Relaxed structures: W2S3Se

In W2S3Se, one S atom in 12 (site 3 of 3) was replaced by N, P or Te. All runs used one cell of 24 atoms, in which the atoms and the lattice relaxed.

N substituting for S (site 3 of 3) in W2S3Se (P3m1), 1 in 12, relaxed in PBE+D3(BJ) (VASP):
{"group": "P3m1", "cell": {"a": 6.348, "c": 12.198}, "sites": [["N", "1a", 0, 0, 0.3354], ["S", "1a", 0, 0, 0.1126], ["S", "1b", "1/3", "2/3", 0.8848], ["S", "3d", 0.3344, 0.1672, 0.8847], ["S", "3d", 0.5009, 0.0019, 0.3793], ["S", "3d", 0.501, 0.002, 0.1257], ["Se", "1b", "1/3", "2/3", 0.615], ["Se", "3d", 0.3318, 0.1659, 0.6151], ["W", "1a", 0, 0, 0.7583], ["W", "1b", "1/3", "2/3", 0.2526], ["W", "3d", 0.3175, 0.1588, 0.2517], ["W", "3d", 0.5, 0, 0.7573]]}

P substituting for S (site 3 of 3) in W2S3Se (P3m1), 1 in 12, relaxed in PBE+D3(BJ) (VASP):
{"group": "P3m1", "cell": {"a": 6.392, "c": 12.108}, "sites": [["P", "1a", 0, 0, 0.3802], ["S", "1a", 0, 0, 0.121], ["S", "1b", "1/3", "2/3", 0.8827], ["S", "3d", 0.0027, 0.5013, 0.1214], ["S", "3d", 0.3336, 0.1668, 0.883], ["S", "3d", 0.5004, 0.0007, 0.3774], ["Se", "1b", "1/3", "2/3", 0.6129], ["Se", "3d", 0.3319, 0.166, 0.6125], ["W", "1a", 0, 0, 0.7555], ["W", "1b", "1/3", "2/3", 0.2501], ["W", "3d", 0.3323, 0.1662, 0.2497], ["W", "3d", 0.5002, 0.0004, 0.7552]]}

Te substituting for S (site 3 of 3) in W2S3Se (P3m1), 1 in 12, relaxed in PBE+D3(BJ) (VASP):
{"group": "P3m1", "cell": {"a": 6.405, "c": 12.529}, "sites": [["S", "1a", 0, 0, 0.12], ["S", "1b", "1/3", "2/3", 0.8849], ["S", "3d", 0.0019, 0.5009, 0.1159], ["S", "3d", 0.3326, 0.1663, 0.8845], ["S", "3d", 0.5001, 0.0003, 0.3655], ["Se", "1b", "1/3", "2/3", 0.6227], ["Se", "3d", 0.3359, 0.1679, 0.6237], ["Te", "1a", 0, 0, 0.3958], ["W", "1a", 0, 0, 0.7604], ["W", "1b", "1/3", "2/3", 0.2414], ["W", "3d", 0.0007, 0.5004, 0.7615], ["W", "3d", 0.3387, 0.1693, 0.2406]]}
